Mg2HgZnTe4 (Cm)

Mg2HgZnTe4 was derived from Mg2HgZnSe4 (Cm; itself made from ZnSe by substitution) by replacing Se by Te.

How was it computed?
VASP relaxed the cell in PBEsol, with PBE PAW potentials (Mg, Zn, Te, Hg), a 450 eV cutoff, Gaussian smearing of 0.02 eV. That geometry also served for the hybrid PBE0@PBE (GPAW). A copy was also relaxed with the machine-learned potential PET-OMat-S.

Computing times, on virtual CPUs of a shared server
Method | k-points | One run
PBEsol (VASP) | 6×4×6 | not given
TASK (GPAW) | 6×4×6 | 6.8 min on 8 CPUs
PBE0@PBE (GPAW) | 3×2×3 | 3.7 min on 2 CPUs
PET-OMat-S | n/a | under 1 s on 1 CPU
One run is the wall time to compute the 8-atom cell from scratch, at fixed geometry with those k-points, plus any analysis of its bands, orbitals and charges, which differs between methods.

Spin-orbit coupling is left out of the properties listed below, though the crystal holds Hg and Te.

Where are the atoms?
data_Mg2HgZnTe4
_symmetry_space_group_name_H-M 'Cm'
_symmetry_Int_Tables_number 8
_cell_length_a 16.678
_cell_length_b 4.496
_cell_length_c 7.777
_cell_angle_alpha 90
_cell_angle_beta 117.7
_cell_angle_gamma 90
loop_
_atom_site_label
_atom_site_fract_x
_atom_site_fract_y
_atom_site_fract_z
Mg1 0.9984 0 0.3311
Mg2 0.7552 0 0.4234
Zn1 0.4999 0 0.8342
Te1 0.1862 0 0.5117
Te2 0.9443 0 0.6229
Te3 0.6795 0 0.0191
Te4 0.4387 0 0.0936
Hg1 0.2478 0 0.9139

What is known of its stability?
At 0 K, PBEsol finds no imaginary vibration at the zone centre.

What does the calculation predict?
Property | PBEsol | PBE0@PBE | PET-OMat-S
Band gap (eV) | 0.88 | 2.40 | n/a
Formation energy (eV/atom) | −0.526 | n/a | −0.583
Volume per atom (Å³) | 32.27 | n/a | 33.82
Bulk modulus (GPa) | 40 | n/a | 35
Harmonic-mean electron mass (m_e) | 0.096 | n/a | n/a

In PBEsol the gap is direct; the valence edge is mainly Te p; the conduction edge is mainly Hg s and Te s.